Crystal record: NaMnGe2O6 (C2/c)

The starting structure is Materials Project mp-1105628.

Method
VASP relaxed the atoms and the lattice in PBE+U, with PBE PAW potentials (O, Na_pv, Mn_pv, Ge_d), a 520 eV cutoff, Gaussian smearing of 0.05 eV, U = 3.9 eV on Mn d and 4×4×4 k-points along the computed cell's own vectors. r2SCAN was run once at that geometry, with no U, from the same starting spins. The spins are collinear and spin–orbit coupling is left out, so no moment has an orbital part. An atom's moment is the part within a sphere round it, so the atoms' moments needn't add up to the cell's. In a test, such moments on V to Ni lay typically 0.2 to 0.4 μB from measured ordered moments. In a test, a search of spin orders like the one below ended with antiparallel spins for three in four known antiferromagnets, and with parallel ones for seven in eight ferromagnets.

Computing times, on virtual CPUs of a shared server
Method | k-points | Work | Runs | Total CPU time
PBE+U (VASP) | 4×4×4 | 1 cell of 20 atoms, relaxed | 3 | 61 min
r2SCAN (VASP) | 4×4×4 | 1 cell of 20 atoms, fixed geometry | 1 | 43 min
A total includes any relaxation, mostly from another method's geometry, and further runs for band edges, spin states, other properties or references, whose cells and meshes can differ.

The PBE+U formation energy is against the pure elements, each relaxed by the same method but with no U on Mn. It includes the fitted corrections of Wang et al. (2021) that the Materials Project uses: −0.687 eV for each O and −1.668 eV for each Mn. In a test on known compounds, such values lay typically 0.05 eV per atom from measured enthalpies, and over 0.18 in one case of ten. It doesn't show whether the crystal is stable against other compounds.

Structure
The crystal is monoclinic (C2/c). Its 20-atom cell in fractional coordinates:
a, b, c = 6.685, 6.685, 5.69 Å; α, β, γ = 101.33°, 101.33°, 82.98°
O 0.5285 0.6884 0.652
O 0.3116 0.4715 0.848
O 0.4715 0.3116 0.348
O 0.6884 0.5285 0.152
O 0.8545 0.8754 0.5185
O 0.1246 0.1455 0.9815
O 0.1455 0.1246 0.4815
O 0.8754 0.8545 0.0185
O 0.866 0.4122 0.6891
O 0.5878 0.134 0.8109
O 0.134 0.5878 0.3109
O 0.4122 0.866 0.1891
Na 0.1989 0.8011 0.75
Na 0.8011 0.1989 0.25
Mn 0.5901 0.4099 0.75
Mn 0.4099 0.5901 0.25
Ge 0.6989 0.8831 0.742
Ge 0.1169 0.3011 0.758
Ge 0.3011 0.1169 0.258
Ge 0.8831 0.6989 0.242

Spin moments in μB, in the same order of atoms:
PBE+U: 0.00 0.00 0.00 0.00 0.00 0.00 0.00 0.00 −0.02 −0.02 −0.02 −0.02 0.00 0.00 3.89 3.89 0.01 0.01 0.01 0.01
r2SCAN: 0.02 0.02 0.02 0.02 0.01 0.01 0.01 0.01 0.01 0.01 0.01 0.01 0.00 0.00 3.77 3.77 0.02 0.02 0.02 0.02

Results
Property | Method and value
Net spin moment of the 20-atom cell | PBE+U gives 8.00 μB, r2SCAN gives 8.00 μB
Formation energy | PBE+U gives −2.107 eV/atom
Volume | PBE+U gives 12.18 Å³ per atom

In PBE+U the state given has parallel spins, and a gap at the computed k-points. Its spins started with sizes of 5 μB on Mn. The crystal was first relaxed from a start with parallel spins, and one other pattern of signs was then tried at that geometry. The first state is the one given. The other had antiparallel spins that cancel, and lay 9 meV per atom of Mn above it. So small a difference leaves the true order open. The relaxation kept the symmetry of the atoms and their starting spins. Any distortions of under 0.02 Å were then averaged out.

Experiment
The measured ordered moment of Mn is 1.92 μB at 3 K (Cheng et al., 2013; it includes the orbital moment), while PBE+U gives 3.89 μB.